Relaxed structures: Ti

In pure Ti, every Ti atom was replaced by Mn, Cu or In. Each began in the structure of Ti, and the atoms and the lattice relaxed within its symmetry.

Mn (P63/mmc), relaxed in BEEF-vdW (VASP):
{"group": "P6_3/mmc", "cell": {"a": 2.485, "c": 4.021}, "sites": [["Mn", "2c", "1/3", "2/3", 0.25]]}

Mn (P63/mmc), relaxed in SCAN (GPAW):
{"group": "P6_3/mmc", "cell": {"a": 2.457, "c": 3.993}, "sites": [["Mn", "2c", "1/3", "2/3", 0.25]]}

Mn (P63/mmc), relaxed in HSE06 (VASP):
{"group": "P6_3/mmc", "cell": {"a": 2.43, "c": 3.954}, "sites": [["Mn", "2c", "1/3", "2/3", 0.25]]}

Cu (P63/mmc), relaxed in SCAN (GPAW):
{"group": "P6_3/mmc", "cell": {"a": 2.525, "c": 4.135}, "sites": [["Cu", "2c", "1/3", "2/3", 0.25]]}

In (P63/mmc), relaxed in BEEF-vdW (VASP):
{"group": "P6_3/mmc", "cell": {"a": 3.424, "c": 5.709}, "sites": [["In", "2c", "1/3", "2/3", 0.25]]}

In (P63/mmc), relaxed in LDA (GPAW):
{"group": "P6_3/mmc", "cell": {"a": 3.231, "c": 5.449}, "sites": [["In", "2c", "1/3", "2/3", 0.25]]}

In (P63/mmc), relaxed in SCAN (GPAW):
{"group": "P6_3/mmc", "cell": {"a": 3.264, "c": 5.63}, "sites": [["In", "2c", "1/3", "2/3", 0.25]]}

In (P63/mmc), relaxed in HSE06 (VASP):
{"group": "P6_3/mmc", "cell": {"a": 3.333, "c": 5.469}, "sites": [["In", "2c", "1/3", "2/3", 0.25]]}
